Relaxed structures: PtS2

In PtS2, one Pt atom in 9 was replaced by Ru or Pd. All runs used one cell of 27 atoms, in which the atoms and the lattice relaxed.

Ru substituting for Pt in PtS2 (P-3m1), 1 in 9, spin-polarized, relaxed in r2SCAN+D3(BJ):
{"group": "R-3m", "cell": {"a": 10.673, "c": 14.64}, "sites": [["Pt", "6c", 0, 0, 0.3331], ["Pt", "18f", 0, 0.3333, 0], ["Ru", "3a", 0, 0, 0], ["S", "18h", 0.1103, 0.2205, 0.0824], ["S", "18h", 0.1106, 0.2213, 0.4168], ["S", "18h", 0.1106, 0.5553, 0.4164]]}

Ru substituting for Pt in PtS2 (P-3m1), 1 in 9, spin-polarized, relaxed in rVV10 (doubtful):
{"group": "R-3m", "cell": {"a": 10.874, "c": 14.792}, "sites": [["Pt", "6c", 0, 0, 0.3334], ["Pt", "18f", 0, 0.3336, 0], ["Ru", "3a", 0, 0, 0], ["S", "18h", 0.1097, 0.2194, 0.0827], ["S", "18h", 0.1107, 0.2214, 0.4179], ["S", "18h", 0.1108, 0.5554, 0.4168]]}

Pd substituting for Pt in PtS2 (P-3m1), 1 in 9, relaxed in r2SCAN+D3(BJ):
{"group": "R-3m", "cell": {"a": 10.651, "c": 15.21}, "sites": [["Pd", "3a", 0, 0, 0], ["Pt", "6c", 0, 0, 0.3337], ["Pt", "18f", 0, 0.3332, 0], ["S", "18h", 0.1106, 0.5553, 0.7473], ["S", "18h", 0.1108, 0.5554, 0.0806], ["S", "18h", 0.111, 0.2221, 0.7469]]}

Pd substituting for Pt in PtS2 (P-3m1), 1 in 9, relaxed in rVV10:
{"group": "R-3m", "cell": {"a": 10.874, "c": 15.042}, "sites": [["Pd", "3a", 0, 0, 0], ["Pt", "6c", 0, 0, 0.3337], ["Pt", "18f", 0, 0.3332, 0], ["S", "18h", 0.1103, 0.5552, 0.7495], ["S", "18h", 0.1108, 0.5554, 0.0828], ["S", "18h", 0.111, 0.2221, 0.749]]}

Pd substituting for Pt in PtS2 (P-3m1), 1 in 9, relaxed in HSE06+D3(BJ) (doubtful: it relaxed to a cell whose proportions differ from the given one's by over 8%):
{"group": "R-3m", "cell": {"a": 10.601, "c": 13.974}, "sites": [["Pd", "3a", 0, 0, 0], ["Pt", "6c", 0, 0, 0.3338], ["Pt", "18f", 0, 0.3331, 0], ["S", "18h", 0.1107, 0.5553, 0.0859], ["S", "18h", 0.1109, 0.5554, 0.7524], ["S", "18h", 0.111, 0.222, 0.752]]}
